Computed properties of CrCu3Se4 (P-43m)

The starting structure is a calculated one, made by putting other elements into a structure from the Materials Project or the Crystallography Open Database and relaxing it with the learned potential PET-OMat.

The geometry is from PBEsol (VASP, 500 eV cutoff) under symmetry constraints. Values from the machine-learned potential PET-OMat-S follow a separate relaxation.

Computing times, on virtual CPUs of a shared Intel Xeon server
Method | k-points | One run
PBEsol (VASP) | 6×6×6 | not given
r2SCAN (GPAW) | 6×6×6 | 2.1 min on 8 CPUs
OFR2 (VASP) | 6×6×6 | not given
PET-OMat-S | n/a | under 1 s on 1 CPU
PBEsol+DMFT (w2dynamics) | 8×8×8 | not given
One run is the wall time to compute the 8-atom cell from scratch, at fixed geometry with those k-points, plus any analysis of its bands, orbitals and charges, which differs between methods. DMFT's k-points and times are for primitive cells, which can have fewer atoms, and one run covers its bands and all the iterations of its loop.

The density of states is a broadened average over interpolated bands, and can be 20% or more from the value at the Fermi level itself. Bulk CrCu3Se4 was computed with parallel spins. At its relaxed geometry under PBEsol, the lower of two antiparallel starts ends about 35 meV per magnetic atom higher, and no other order was tried.

The crystal is cubic (P-43m). Its primitive cell in POSCAR format:
CrCu3Se4
1.0
5.5243 0 0
0 5.5243 0
0 0 5.5243
Cr Cu Se
1 3 4
Direct
0.5 0.5 0.5
0 0.5 0.5
0.5 0 0.5
0.5 0.5 0
0.257 0.257 0.257
0.257 0.743 0.743
0.743 0.743 0.257
0.743 0.257 0.743

Property | Method and value
Formation energy (eV/atom) | PBEsol gives −0.280, PET-OMat-S gives −0.328
Spin moment per atom (μB) | PBEsol gives 0.12
Volume per atom (Å³) | PBEsol gives 21.07, PET-OMat-S gives 22.09
Bulk modulus (GPa) | PET-OMat-S gives 25
Density of states at E_F (states/eV per atom) | PBEsol gives 0.35

It has no band gap in PBEsol. The hybrid HSE06 in the program VASP has no result, as it failed a test of convergence. Dynamical mean-field theory (PBEsol+DMFT in w2dynamics; U = 4.5 eV and J = 0.7 eV on Cr d; U = 9.4 eV and J = 0.98 eV on Cu d; a static U of 3 eV on Se p) describes the paramagnet at 600 K. Such results depend on U and J, and some true Mott insulators stay metals. The paramagnet is a metal whose quasiparticles are damped, so its mass enhancement is rough. It has a mass enhancement of 2.4 and unscreened d moments of up to 1.3 μB.

At 0 K, PET-OMat-S finds no imaginary vibration in a supercell of 64 atoms.